Relaxed structures: NbTaTi2Si4

In NbTaTi2Si4, one Si atom in 16 (site 2 of 2) was replaced by Al or Ge. All runs used one cell of 32 atoms, in which the atoms and the lattice relaxed.

Al substituting for Si (site 2 of 2) in NbTaTi2Si4 (Pmmm), 1 in 16, relaxed in r2SCAN (VASP):
{"group": "Fmm2", "cell": {"a": 9.012, "b": 14.298, "c": 15.092}, "sites": [["Al", "4a", 0, 0, 0.2234], ["Nb", "8b", 0.25, 0.25, 0.1008], ["Nb", "8d", 0.2491, 0, 0.1001], ["Si", "4a", 0, 0, 0.4798], ["Si", "4a", 0, 0, 0.7224], ["Si", "4a", 0, 0, 0.9737], ["Si", "8c", 0, 0.2466, 0.223], ["Si", "8c", 0, 0.2499, 0.9766], ["Si", "16e", 0.2267, 0.1247, 0.2268], ["Si", "16e", 0.2477, 0.1252, 0.9722], ["Ta", "8c", 0, 0.1259, 0.848], ["Ta", "8c", 0, 0.1261, 0.3559], ["Ti", "8b", 0.25, 0.25, 0.3484], ["Ti", "8c", 0, 0.126, 0.6011], ["Ti", "8c", 0, 0.1262, 0.0938], ["Ti", "8d", 0.2496, 0, 0.8488]]}

Al substituting for Si (site 2 of 2) in NbTaTi2Si4 (Pmmm), 1 in 16, relaxed in PBEsol (VASP):
{"group": "Fmm2", "cell": {"a": 8.889, "b": 14.183, "c": 15.112}, "sites": [["Al", "4a", 0, 0, 0.2232], ["Nb", "8b", 0.25, 0.25, 0.1006], ["Nb", "8d", 0.2489, 0, 0.0996], ["Si", "4a", 0, 0, 0.4789], ["Si", "4a", 0, 0, 0.7222], ["Si", "4a", 0, 0, 0.9747], ["Si", "8c", 0, 0.2476, 0.2229], ["Si", "8c", 0, 0.2498, 0.9767], ["Si", "16e", 0.2354, 0.1246, 0.2269], ["Si", "16e", 0.2482, 0.1253, 0.9722], ["Ta", "8c", 0, 0.1255, 0.8483], ["Ta", "8c", 0, 0.1266, 0.3547], ["Ti", "8b", 0.25, 0.25, 0.3486], ["Ti", "8c", 0, 0.1257, 0.6006], ["Ti", "8c", 0, 0.1267, 0.095], ["Ti", "8d", 0.2493, 0, 0.3494]]}

Ge substituting for Si (site 2 of 2) in NbTaTi2Si4 (Pmmm), 1 in 16, relaxed in r2SCAN (VASP):
{"group": "Fmm2", "cell": {"a": 9.066, "b": 14.282, "c": 15.022}, "sites": [["Ge", "4a", 0, 0, 0.2219], ["Nb", "8b", 0.25, 0.25, 0.1007], ["Nb", "8d", 0.2488, 0, 0.5998], ["Si", "4a", 0, 0, 0.4748], ["Si", "4a", 0, 0, 0.723], ["Si", "4a", 0, 0, 0.9787], ["Si", "8c", 0, 0.2483, 0.7228], ["Si", "8c", 0, 0.25, 0.9767], ["Si", "16e", 0.2316, 0.125, 0.727], ["Si", "16e", 0.2491, 0.1255, 0.4721], ["Ta", "8c", 0, 0.124, 0.8525], ["Ta", "8c", 0, 0.127, 0.3501], ["Ti", "8b", 0.25, 0.25, 0.3486], ["Ti", "8c", 0, 0.1242, 0.5969], ["Ti", "8c", 0, 0.1269, 0.099], ["Ti", "8d", 0.2486, 0, 0.3494]]}

Ge substituting for Si (site 2 of 2) in NbTaTi2Si4 (Pmmm), 1 in 16, relaxed in PBEsol (VASP):
{"group": "Fmm2", "cell": {"a": 8.955, "b": 14.181, "c": 15.017}, "sites": [["Ge", "4a", 0, 0, 0.2218], ["Nb", "8b", 0.25, 0.25, 0.1003], ["Nb", "8d", 0.2489, 0, 0.5998], ["Si", "4a", 0, 0, 0.4758], ["Si", "4a", 0, 0, 0.7227], ["Si", "4a", 0, 0, 0.978], ["Si", "8c", 0, 0.2494, 0.7226], ["Si", "8c", 0, 0.2499, 0.4769], ["Si", "16e", 0.2379, 0.1253, 0.727], ["Si", "16e", 0.2495, 0.1252, 0.4722], ["Ta", "8c", 0, 0.1245, 0.8515], ["Ta", "8c", 0, 0.1266, 0.3505], ["Ti", "8b", 0.25, 0.25, 0.3491], ["Ti", "8c", 0, 0.1245, 0.5979], ["Ti", "8c", 0, 0.1266, 0.0985], ["Ti", "8d", 0.2491, 0, 0.3494]]}
